Relaxed structures: Ca3Ag3PAs2

Biaxial strain was applied to Ca3Ag3PAs2 in the (0001) plane. Positive strain is tensile. The atoms and the rest of the lattice relaxed, so that the only stress is the imposed one.

Ca3Ag3PAs2 (P-6), -2.4% biaxial strain in the (0001) plane, relaxed in PBEsol:
{"group": "P-6", "cell": {"a": 6.868, "c": 4.295}, "sites": [["Ag", "3j", 0.411, 0.0874, 0], ["As", "1c", "1/3", "2/3", 0], ["As", "1f", "2/3", "1/3", 0.5], ["Ca", "3k", 0.085, 0.7546, 0.5], ["P", "1a", 0, 0, 0]]}

Ca3Ag3PAs2 (P-6), -1.2% biaxial strain in the (0001) plane, relaxed in PBEsol:
{"group": "P-6", "cell": {"a": 6.952, "c": 4.256}, "sites": [["Ag", "3j", 0.4098, 0.0858, 0], ["As", "1c", "1/3", "2/3", 0], ["As", "1f", "2/3", "1/3", 0.5], ["Ca", "3k", 0.0829, 0.7527, 0.5], ["P", "1a", 0, 0, 0]]}

Ca3Ag3PAs2 (P-6), +1.2% biaxial strain in the (0001) plane, relaxed in PBEsol:
{"group": "P-6", "cell": {"a": 7.121, "c": 4.181}, "sites": [["Ag", "3j", 0.4071, 0.0823, 0], ["As", "1c", "1/3", "2/3", 0], ["As", "1f", "2/3", "1/3", 0.5], ["Ca", "3k", 0.0791, 0.7492, 0.5], ["P", "1a", 0, 0, 0]]}

Ca3Ag3PAs2 (P-6), +2.4% biaxial strain in the (0001) plane, relaxed in PBEsol:
{"group": "P-6", "cell": {"a": 7.205, "c": 4.145}, "sites": [["Ag", "3j", 0.4057, 0.0804, 0], ["As", "1c", "1/3", "2/3", 0], ["As", "1f", "2/3", "1/3", 0.5], ["Ca", "3k", 0.0774, 0.7477, 0.5], ["P", "1a", 0, 0, 0]]}

Ca3Ag3PAs2 (P-6), +2.4% biaxial strain in the (0001) plane, other dimensions held, relaxed in PBEsol:
{"group": "P-6", "cell": {"a": 7.205, "c": 4.218}, "sites": [["Ag", "3j", 0.4068, 0.082, 0], ["As", "1c", "1/3", "2/3", 0], ["As", "1f", "2/3", "1/3", 0.5], ["Ca", "3k", 0.0783, 0.7484, 0.5], ["P", "1a", 0, 0, 0]]}
